Computed properties of Ni5Ag3In4 (P3m1)

The starting structure is that of Ni2In (P6_3/mmc), with 3/8 of the Ni replaced by Ag in one ordered arrangement.

Method
The geometry is from r2SCAN (VASP, 450 eV cutoff) under symmetry constraints. Values from PBEsol (VASP) and the machine-learned potential MACE-MPA-0 follow a separate relaxation.

Computing times, on virtual CPUs of a shared Intel Xeon server
Method | k-points | One run
r2SCAN (VASP) | 8×8×3 | not given
r2SCAN (GPAW) | 8×8×3 | 23 min on 8 CPUs
PBEsol (VASP) | 8×8×3 | not given
v2-sregTM (VASP) | 8×8×3 | not given
MACE-MPA-0 | n/a | under 1 s on 1 CPU
One run is the wall time to compute the 12-atom cell from scratch, at fixed geometry with those k-points, plus any analysis of its bands, orbitals and charges, which differs between methods.

A machine-learned potential finds that this structure, once disturbed, distorts and gains at least 17 meV per atom. The properties listed below are for a state with no moment on Ni. The density of states is a broadened average over interpolated bands, and can be 20% or more from the value at the Fermi level itself.

Structure
data_Ni5Ag3In4
_symmetry_space_group_name_H-M 'P3m1'
_symmetry_Int_Tables_number 156
_cell_length_a 4.394
_cell_length_b 4.394
_cell_length_c 11.086
_cell_angle_alpha 90
_cell_angle_beta 90
_cell_angle_gamma 120
loop_
_atom_site_label
_atom_site_fract_x
_atom_site_fract_y
_atom_site_fract_z
Ni1 0 0 0.2656
Ni2 0.6667 0.3333 0.4183
Ni3 0 0 0.7422
Ni4 0 0 0.4923
Ni5 0.6667 0.3333 0.9031
Ag1 0 0 0.9891
Ag2 0.3333 0.6667 0.0869
Ag3 0.3333 0.6667 0.5824
In1 0.6667 0.3333 0.1751
In2 0.3333 0.6667 0.3463
In3 0.6667 0.3333 0.6608
In4 0.3333 0.6667 0.8378

Properties
Property | Method and value
Formation energy (eV/atom) | r2SCAN gives 0.042, PBEsol gives 0.008, MACE-MPA-0 gives 0.037
Volume per atom (Å³) | r2SCAN gives 15.45, PBEsol gives 15.12, MACE-MPA-0 gives 15.97
Density of states within 0.4 eV of E_F (states/eV per atom) | r2SCAN gives 0.58, PBEsol gives 0.61

It has no band gap in r2SCAN, and the states at the Fermi level are mainly Ni d.

Stability
At 0 K, MACE-MPA-0 finds almost no stiffness against one strain. In r2SCAN it is unstable against its elements.